Relaxed structures: InGaSe2

One point defect at a time was put into InGaSe2: In vacancy; Ga-on-In antisite; Se vacancy (next to 2 Ga and 4 In). The perfect cell has 32 atoms. Its lattice was held, and the atoms relaxed.

InGaSe2 (P4/mmm), relaxed in PBEsol (VASP):
{"group": "P4/mmm", "cell": {"a": 3.994, "c": 5.626}, "sites": [["Ga", "1a", 0, 0, 0], ["In", "1d", 0.5, 0.5, 0.5], ["Se", "1b", 0, 0, 0.5], ["Se", "1c", 0.5, 0.5, 0]]}

A neutral In vacancy in InGaSe2 (P4/mmm), 32-atom cell, relaxed in PBEsol (VASP):
{"group": "I4/mmm", "cell": {"a": 11.298, "c": 11.252}, "sites": [["Ga", "16n", 0, 0.2469, 0.2468], ["In", "2b", 0, 0, 0.5], ["In", "4c", 0, 0.5, 0], ["In", "8h", 0.2477, 0.2477, 0], ["Se", "4d", 0, 0.5, 0.25], ["Se", "4e", 0, 0, 0.2548], ["Se", "8f", 0.25, 0.25, 0.25], ["Se", "8i", 0, 0.2521, 0], ["Se", "8j", 0, 0.2502, 0.5]]}

A neutral Ga-on-In antisite in InGaSe2 (P4/mmm), 32-atom cell, relaxed in PBEsol (VASP):
{"group": "I4/mmm", "cell": {"a": 11.298, "c": 11.252}, "sites": [["Ga", "2a", 0, 0, 0], ["Ga", "16n", 0, 0.2488, 0.2489], ["In", "2b", 0, 0, 0.5], ["In", "4c", 0, 0.5, 0], ["In", "8h", 0.2492, 0.2492, 0], ["Se", "4d", 0, 0.5, 0.25], ["Se", "4e", 0, 0, 0.2469], ["Se", "8f", 0.25, 0.25, 0.25], ["Se", "8i", 0, 0.2464, 0], ["Se", "8j", 0, 0.2493, 0.5]]}

A neutral Se vacancy (next to 2 Ga and 4 In) in InGaSe2 (P4/mmm), 32-atom cell, relaxed in PBEsol (VASP):
31
Lattice="7.9889 0 5.6262 0 7.9889 5.6262 0 -7.9889 5.6262" pbc="T T T"
In 1.051 -1.058 2.816
In 1.897 1.934 2.813
Ga 0.027 -3.977 5.598
Se 2.085 -2.092 5.596
Ga 3.97 -0.035 5.598
Ga 7.95 0.031 5.633
Se 2.083 2.007 5.663
Ga 0.028 4.012 5.661
Ga 3.974 4.007 5.677
Se 2.081 5.9 5.658
In 5.991 -5.998 8.443
Se 0.038 -3.934 8.442
In 2.012 -2.019 8.437
In 6.047 -1.904 8.44
Se 0.023 -0.03 8.438
Se 3.926 -0.045 8.442
In 6.296 1.685 8.443
In 2.03 2.042 8.439
Se 4.18 3.802 8.435
Se 0.041 3.928 8.443
In 5.939 5.952 8.439
Se 4.01 -4.017 8.47
Ga 3.977 4.005 11.126
Se 5.989 -5.996 11.189
Ga 7.945 0.036 11.238
Se 2.084 2.007 11.219
Se 5.974 5.898 11.219
Se 5.975 -2.09 11.289
Ga 3.969 -0.036 11.287
Se 5.985 1.996 11.325
Se 4.053 -0.048 14.069
